Relaxed structures: In5Al3As2Sb6

In In5Al3As2Sb6, one As atom in 4 (next to 3 Al and 1 In) was replaced by Se or Te. All runs used one cell of 32 atoms, in which the atoms and the lattice relaxed.

In5Al3As2Sb6 (Pm), relaxed in SG4 (VASP):
{"group": "Pm", "cell": {"a": 8.944, "b": 4.428, "c": 12.382, "beta": 90.01}, "sites": [["Al", "1a", 0.4983, 0, 0.988], ["Al", "1b", 0.2693, 0.5, 0.7604], ["Al", "1b", 0.733, 0.5, 0.2516], ["As", "1b", 0.491, 0.5, 0.8845], ["As", "1b", 0.5087, 0.5, 0.3692], ["In", "1a", 0.007, 0, 0.5049], ["In", "1a", 0.5018, 0, 0.4875], ["In", "1a", 0.9936, 0, 0.0038], ["In", "1b", 0.2639, 0.5, 0.2504], ["In", "1b", 0.7323, 0.5, 0.7591], ["Sb", "1a", 0.2621, 0, 0.1161], ["Sb", "1a", 0.2634, 0, 0.6368], ["Sb", "1a", 0.7302, 0, 0.1274], ["Sb", "1a", 0.7454, 0, 0.6254], ["Sb", "1b", 0.008, 0.5, 0.8684], ["Sb", "1b", 0.9919, 0.5, 0.3665]]}

In5Al3As2Sb6 (Pm), relaxed in r2SCAN+rVV10 (our DFT code):
{"group": "Pm", "cell": {"a": 8.931, "b": 4.432, "c": 12.421, "beta": 90.02}, "sites": [["Al", "1a", 0.4981, 0, 0.9885], ["Al", "1b", 0.269, 0.5, 0.7594], ["Al", "1b", 0.7329, 0.5, 0.2509], ["As", "1b", 0.4907, 0.5, 0.8841], ["As", "1b", 0.5093, 0.5, 0.3691], ["In", "1a", 0.0056, 0, 0.5046], ["In", "1a", 0.5016, 0, 0.4875], ["In", "1a", 0.9949, 0, 0.0038], ["In", "1b", 0.2636, 0.5, 0.2508], ["In", "1b", 0.7331, 0.5, 0.7591], ["Sb", "1a", 0.2627, 0, 0.6362], ["Sb", "1a", 0.263, 0, 0.1171], ["Sb", "1a", 0.7308, 0, 0.127], ["Sb", "1a", 0.7446, 0, 0.626], ["Sb", "1b", 0.0087, 0.5, 0.869], ["Sb", "1b", 0.9913, 0.5, 0.3667]]}

In5Al3As2Sb6 (Pm), relaxed in LDA (CP2K):
{"group": "Pm", "cell": {"a": 8.868, "b": 4.399, "c": 12.298, "beta": 90.01}, "sites": [["Al", "1a", 0.5015, 0, 0.9892], ["Al", "1b", 0.266, 0.5, 0.251], ["Al", "1b", 0.7317, 0.5, 0.7592], ["As", "1b", 0.4909, 0.5, 0.3691], ["As", "1b", 0.5095, 0.5, 0.8842], ["In", "1a", 0.0051, 0, 0.0034], ["In", "1a", 0.4986, 0, 0.488], ["In", "1a", 0.9944, 0, 0.5044], ["In", "1b", 0.2668, 0.5, 0.7588], ["In", "1b", 0.7366, 0.5, 0.2505], ["Sb", "1a", 0.2551, 0, 0.6259], ["Sb", "1a", 0.2685, 0, 0.1273], ["Sb", "1a", 0.7375, 0, 0.1169], ["Sb", "1a", 0.7379, 0, 0.6363], ["Sb", "1b", 0.0082, 0.5, 0.367], ["Sb", "1b", 0.9918, 0.5, 0.8689]]}

Se substituting for As (next to 3 Al and 1 In) in In5Al3As2Sb6 (Pm), 1 in 4, relaxed in r2SCAN (our DFT code):
32
Lattice="0 8.9849 0 -9.0084 0 0.0013 -0.0016 -4.4925 12.4304" pbc="T T T"
In -0.039 -0.024 0.077
In -0.039 4.517 0.077
Sb -6.621 0.006 1.462
Sb -6.621 4.486 1.462
Sb -2.44 0.004 1.577
Sb -2.44 4.488 1.577
In -6.63 2.246 3.128
Al -2.423 2.246 3.125
In -6.632 6.739 3.112
Al -2.422 6.739 3.114
As -4.424 2.246 4.603
Sb -0.088 2.246 4.559
As -4.425 6.739 4.588
Sb -0.09 6.739 4.551
In -4.502 -0.009 6.05
In -4.502 4.501 6.05
In -8.968 -0.007 6.262
In -8.968 4.499 6.262
Sb -2.314 0.023 7.779
Sb -2.314 4.469 7.779
Sb -6.65 0.001 7.916
Sb -6.65 4.492 7.916
Al -6.636 -2.246 9.42
In -2.27 -2.246 9.369
Al -6.597 2.246 9.441
In -2.387 2.246 9.453
Sb -8.924 2.246 10.819
Sb -8.899 -2.246 10.875
Se -4.597 -2.246 10.983
As -4.593 2.246 10.966
Al -4.529 0.085 12.278
Al -4.529 4.408 12.278

Se substituting for As (next to 3 Al and 1 In) in In5Al3As2Sb6 (Pm), 1 in 4, relaxed in PBEsol (our DFT code):
32
Lattice="0 8.9481 0 -8.9876 0 -0.0013 0.002 -4.474 12.3373" pbc="T T T"
In -0.044 -0.025 0.08
In -0.044 4.499 0.08
Sb -6.61 0.011 1.445
Sb -6.61 4.463 1.445
Sb -2.435 0.007 1.566
Sb -2.435 4.467 1.566
In -6.616 2.237 3.108
Al -2.411 2.237 3.108
In -6.609 6.711 3.079
Al -2.412 6.711 3.089
Sb -0.084 2.237 4.531
Sb -0.081 6.711 4.506
As -4.418 2.237 4.572
As -4.417 6.711 4.554
In -4.491 -0.009 6.007
In -4.491 4.483 6.007
In -8.942 -0.013 6.213
In -8.942 4.487 6.213
Sb -2.303 0.023 7.716
Sb -2.303 4.451 7.716
Sb -6.634 0.001 7.853
Sb -6.634 4.473 7.853
Al -6.619 -2.237 9.35
In -2.263 -2.237 9.301
Al -6.582 2.237 9.37
In -2.38 2.237 9.382
Sb -8.905 2.237 10.733
Sb -8.88 -2.237 10.795
Se -4.574 -2.237 10.898
As -4.578 2.237 10.883
Al -4.511 0.073 12.18
Al -4.511 4.401 12.18

Se substituting for As (next to 3 Al and 1 In) in In5Al3As2Sb6 (Pm), 1 in 4, relaxed in SG4 (VASP):
32
Lattice="0 8.9464 0 -8.9826 0 0.0001 -0.0001 -4.4732 12.2924" pbc="T T T"
In -0.051 -0.029 0.085
In -0.051 4.502 0.085
Sb -6.605 0.013 1.435
Sb -6.605 4.461 1.435
Sb -2.445 0.008 1.56
Sb -2.445 4.465 1.56
In -6.613 2.237 3.097
Al -2.415 2.237 3.099
In -6.602 6.71 3.064
Al -2.418 6.71 3.075
Sb -0.087 2.237 4.514
As -4.415 6.71 4.538
Sb -0.083 6.71 4.481
As -4.417 2.237 4.558
In -4.489 -0.01 5.982
In -4.489 4.483 5.982
In -8.934 -0.016 6.195
In -8.934 4.489 6.195
Sb -2.303 0.023 7.69
Sb -2.303 4.45 7.69
Sb -6.626 -0.001 7.831
Sb -6.626 4.474 7.831
Al -6.609 -2.237 9.327
In -2.26 -2.237 9.273
Al -6.575 2.237 9.339
In -2.382 2.237 9.352
Sb -8.899 2.237 10.693
Sb -8.871 -2.237 10.763
As -4.577 2.237 10.848
Se -4.568 -2.237 10.863
Al -4.514 0.069 12.121
Al -4.514 4.404 12.121

Se substituting for As (next to 3 Al and 1 In) in In5Al3As2Sb6 (Pm), 1 in 4, relaxed in r2SCAN+rVV10 (our DFT code):
32
Lattice="0 8.9666 0 -8.9606 0 0.0015 -0.0019 -4.4833 12.3409" pbc="T T T"
In -0.04 -0.025 0.083
In -0.04 4.508 0.083
Sb -6.58 0.008 1.451
Sb -6.58 4.475 1.451
Sb -2.433 0.005 1.566
Sb -2.433 4.478 1.566
In -6.598 2.242 3.107
Al -2.41 2.242 3.102
In -6.597 6.725 3.085
Al -2.41 6.725 3.087
Sb -0.089 2.242 4.535
Sb -0.089 6.725 4.517
As -4.402 2.242 4.574
As -4.403 6.725 4.557
In -4.481 -0.009 5.999
In -4.481 4.492 5.999
In -8.919 -0.01 6.222
In -8.919 4.494 6.222
Sb -2.306 0.025 7.726
Sb -2.306 4.458 7.726
Sb -6.611 0.001 7.862
Sb -6.611 4.483 7.862
In -2.26 -2.242 9.3
Al -6.595 -2.242 9.351
Al -6.559 2.242 9.372
In -2.378 2.242 9.39
Sb -8.876 2.242 10.743
Sb -8.852 -2.242 10.802
Se -4.565 -2.242 10.909
As -4.57 2.242 10.893
Al -4.503 0.079 12.168
Al -4.503 4.404 12.168

Se substituting for As (next to 3 Al and 1 In) in In5Al3As2Sb6 (Pm), 1 in 4, relaxed in HSE06 (our DFT code):
32
Lattice="0 8.9741 0 -8.9282 0 0.0029 -0.0038 -4.4871 12.5084" pbc="T T T"
In -0.034 -0.025 0.078
In -0.034 4.512 0.078
Sb -6.555 0 1.484
Sb -6.555 4.487 1.484
Sb -2.422 0 1.587
Sb -2.422 4.487 1.587
In -6.566 2.244 3.138
Al -2.401 2.244 3.131
In -6.573 6.731 3.14
Al -2.398 6.731 3.13
As -4.383 2.244 4.637
Sb -0.086 2.244 4.584
As -4.383 6.731 4.627
Sb -0.091 6.731 4.592
In -4.463 -0.008 6.088
In -4.463 4.495 6.088
In -8.896 -0.001 6.299
In -8.896 4.488 6.299
Sb -2.299 0.02 7.838
Sb -2.299 4.467 7.838
Sb -6.592 0.001 7.962
Sb -6.592 4.486 7.962
In -2.255 -2.244 9.435
Al -6.584 -2.244 9.471
Al -6.543 2.244 9.49
In -2.368 2.244 9.507
Sb -8.845 2.244 10.896
Sb -8.821 -2.244 10.953
Se -4.56 -2.244 11.047
As -4.555 2.244 11.033
Al -4.491 0.086 12.348
Al -4.491 4.401 12.348

Se substituting for As (next to 3 Al and 1 In) in In5Al3As2Sb6 (Pm), 1 in 4, relaxed in LDA (CP2K):
32
Lattice="0 8.8734 0 -8.9133 0 -0.0006 0.001 -4.4367 12.2384" pbc="T T T"
In -0.04 -0.024 0.074
In -0.04 4.461 0.074
Sb -6.555 0.011 1.436
Sb -6.555 4.426 1.436
Sb -2.408 0.007 1.554
Sb -2.408 4.43 1.554
In -6.565 2.218 3.084
Al -2.386 2.218 3.08
In -6.559 6.655 3.056
Al -2.387 6.655 3.063
As -4.379 2.218 4.533
Sb -0.083 2.218 4.496
As -4.379 6.655 4.515
Sb -0.08 6.655 4.474
In -4.455 -0.009 5.962
In -4.455 4.446 5.962
In -8.87 -0.012 6.164
In -8.87 4.448 6.164
Sb -2.285 0.023 7.655
Sb -2.285 4.414 7.655
Sb -6.582 0.002 7.789
Sb -6.582 4.435 7.789
In -2.251 -2.218 9.227
Al -6.573 -2.218 9.269
Al -6.533 2.218 9.291
In -2.362 2.218 9.304
Sb -8.833 2.218 10.645
Sb -8.809 -2.218 10.704
Se -4.54 -2.218 10.813
As -4.543 2.218 10.798
Al -4.473 0.072 12.093
Al -4.473 4.365 12.093

Te substituting for As (next to 3 Al and 1 In) in In5Al3As2Sb6 (Pm), 1 in 4, relaxed in r2SCAN (our DFT code):
32
Lattice="0 8.9827 0 -9.0878 0 0.0005 -0.0005 -4.4913 12.5078" pbc="T T T"
In -0.033 4.521 0.078
In -0.033 8.953 0.078
Sb -6.7 -0.016 1.5
Sb -6.7 4.507 1.5
Sb -2.435 -0.018 1.614
Sb -2.435 4.509 1.614
In -6.661 2.246 3.146
Al -2.454 2.246 3.143
In -6.709 6.737 3.191
Al -2.426 6.737 3.181
Sb -0.084 2.246 4.514
As -4.455 2.246 4.626
As -4.461 6.737 4.621
Sb -0.097 6.737 4.608
In -4.538 -0.007 6.093
In -4.538 4.499 6.093
In -9.06 0.037 6.266
In -9.06 4.454 6.266
Sb -2.321 0.059 7.797
Sb -2.321 4.433 7.797
Sb -6.734 0.032 7.919
Sb -6.734 4.459 7.919
In -2.195 -2.246 9.328
Al -6.809 -2.246 9.366
Al -6.672 2.246 9.505
In -2.395 2.246 9.534
Sb -8.984 -2.246 10.937
Sb -8.997 2.246 10.884
Te -4.606 -2.246 11.04
As -4.637 2.246 11.023
Al -4.564 0.196 12.475
Al -4.564 4.296 12.475

Te substituting for As (next to 3 Al and 1 In) in In5Al3As2Sb6 (Pm), 1 in 4, relaxed in PBEsol (our DFT code):
32
Lattice="0 8.9485 0 -9.0624 0 -0.0013 0.0019 -4.4742 12.4129" pbc="T T T"
In -0.039 4.504 0.079
In -0.039 8.919 0.079
Sb -6.687 -0.013 1.484
Sb -6.687 4.487 1.484
Sb -2.425 -0.016 1.604
Sb -2.425 4.49 1.604
In -6.638 2.237 3.121
Al -2.442 2.237 3.124
In -6.689 6.711 3.161
Al -2.413 6.711 3.159
Sb -0.076 2.237 4.478
As -4.445 2.237 4.598
As -4.453 6.711 4.586
Sb -0.089 6.711 4.572
In -4.527 -0.01 6.049
In -4.527 4.484 6.049
In -9.031 0.036 6.218
In -9.031 4.438 6.218
Sb -2.311 0.059 7.734
Sb -2.311 4.416 7.734
Sb -6.715 0.033 7.856
Sb -6.715 4.442 7.856
Al -6.787 -2.237 9.297
In -2.192 -2.237 9.261
Al -6.653 2.237 9.43
In -2.387 2.237 9.459
Sb -8.975 2.237 10.797
Sb -8.96 -2.237 10.856
As -4.619 2.237 10.932
Te -4.588 -2.237 10.957
Al -4.546 0.189 12.376
Al -4.546 4.285 12.376

Te substituting for As (next to 3 Al and 1 In) in In5Al3As2Sb6 (Pm), 1 in 4, relaxed in SG4 (VASP):
32
Lattice="0 8.9376 0 -9.0651 0 -0.0007 0.0011 -4.4688 12.3742" pbc="T T T"
In -0.044 -0.032 0.087
In -0.044 4.501 0.087
Sb -6.689 -0.013 1.477
Sb -6.689 4.482 1.477
Sb -2.434 -0.015 1.599
Sb -2.434 4.484 1.599
In -6.633 2.234 3.113
Al -2.448 2.234 3.115
Al -2.421 6.703 3.148
In -6.691 6.703 3.153
Sb -0.076 2.234 4.452
As -4.443 2.234 4.587
As -4.455 6.703 4.572
Sb -0.095 6.703 4.551
In -4.528 -0.011 6.03
In -4.528 4.48 6.03
In -9.033 0.038 6.197
In -9.033 4.431 6.197
Sb -2.311 0.062 7.71
Sb -2.311 4.407 7.71
Sb -6.717 0.032 7.832
Sb -6.717 4.437 7.832
In -2.185 -2.234 9.233
Al -6.784 -2.234 9.274
Al -6.654 2.234 9.402
In -2.385 2.234 9.439
Sb -8.958 -2.234 10.829
Sb -8.974 2.234 10.763
Te -4.585 -2.234 10.924
As -4.622 2.234 10.894
Al -4.551 0.189 12.33
Al -4.551 4.28 12.33

Te substituting for As (next to 3 Al and 1 In) in In5Al3As2Sb6 (Pm), 1 in 4, relaxed in r2SCAN+rVV10 (our DFT code):
32
Lattice="0 8.9431 0 -9.0574 0 0.0003 -0.0003 -4.4715 12.4317" pbc="T T T"
In -0.035 -0.03 0.083
In -0.035 4.502 0.083
Sb -6.678 -0.015 1.492
Sb -6.678 4.487 1.492
Sb -2.428 -0.017 1.603
Sb -2.428 4.489 1.603
In -6.636 2.236 3.131
Al -2.446 2.236 3.123
In -6.688 6.707 3.177
Al -2.417 6.707 3.162
Sb -0.083 2.236 4.481
As -4.438 2.236 4.601
As -4.446 6.707 4.594
Sb -0.097 6.707 4.58
In -4.524 -0.008 6.055
In -4.524 4.48 6.055
In -9.029 0.039 6.229
In -9.029 4.432 6.229
Sb -2.314 0.06 7.749
Sb -2.314 4.411 7.749
Sb -6.711 0.032 7.868
Sb -6.711 4.439 7.868
Al -6.785 -2.236 9.308
In -2.185 -2.236 9.273
Al -6.649 2.236 9.445
In -2.386 2.236 9.482
Sb -8.966 2.236 10.816
Sb -8.952 -2.236 10.873
Te -4.587 -2.236 10.971
As -4.623 2.236 10.952
Al -4.549 0.193 12.395
Al -4.549 4.278 12.395

Te substituting for As (next to 3 Al and 1 In) in In5Al3As2Sb6 (Pm), 1 in 4, relaxed in HSE06 (our DFT code):
32
Lattice="0 9.0261 0 -8.9503 0 -0.001 0.0016 -4.5131 12.5856" pbc="T T T"
In -0.035 4.542 0.07
In -0.035 8.998 0.07
Sb -6.592 -0.019 1.517
Sb -6.592 4.532 1.517
Sb -2.4 -0.019 1.635
Sb -2.4 4.532 1.635
In -6.563 2.257 3.142
Al -2.409 2.257 3.15
In -6.612 6.77 3.194
Al -2.38 6.77 3.191
Sb -0.078 2.257 4.58
As -4.39 2.257 4.66
As -4.395 6.77 4.659
Sb -0.092 6.77 4.671
In -4.478 -0.007 6.105
In -4.478 4.52 6.105
In -8.921 0.035 6.314
In -8.921 4.478 6.314
Sb -2.303 0.051 7.858
Sb -2.303 4.462 7.858
Sb -6.62 0.029 7.981
Sb -6.62 4.484 7.981
Al -6.697 -2.257 9.419
In -2.172 -2.257 9.383
Al -6.566 2.257 9.55
In -2.357 2.257 9.569
Sb -8.848 -2.257 11.016
Sb -8.86 2.257 10.966
Te -4.535 -2.257 11.122
As -4.559 2.257 11.092
Al -4.485 0.19 12.514
Al -4.485 4.323 12.514

Te substituting for As (next to 3 Al and 1 In) in In5Al3As2Sb6 (Pm), 1 in 4, relaxed in LDA (CP2K):
32
Lattice="0 8.8731 0 -8.989 0 -0.0006 0.001 -4.4365 12.3104" pbc="T T T"
In -0.035 4.466 0.076
In -0.035 8.844 0.076
Sb -6.632 -0.012 1.474
Sb -6.632 4.449 1.474
Sb -2.402 -0.015 1.59
Sb -2.402 4.452 1.59
In -6.59 2.218 3.098
Al -2.417 2.218 3.095
In -6.638 6.655 3.135
Al -2.388 6.655 3.129
Sb -0.077 2.218 4.445
As -4.414 6.655 4.546
Sb -0.089 6.655 4.535
As -4.407 2.218 4.558
In -4.492 -0.009 6.002
In -4.492 4.446 6.002
In -8.959 0.035 6.168
In -8.959 4.402 6.168
Sb -2.293 0.058 7.67
Sb -2.293 4.379 7.67
Sb -6.663 0.032 7.791
Sb -6.663 4.405 7.791
Al -6.738 -2.218 9.217
In -2.174 -2.218 9.184
Al -6.606 2.218 9.349
In -2.369 2.218 9.38
Sb -8.904 2.218 10.707
Sb -8.888 -2.218 10.765
As -4.586 2.218 10.844
Te -4.552 -2.218 10.864
Al -4.509 0.185 12.282
Al -4.509 4.252 12.282
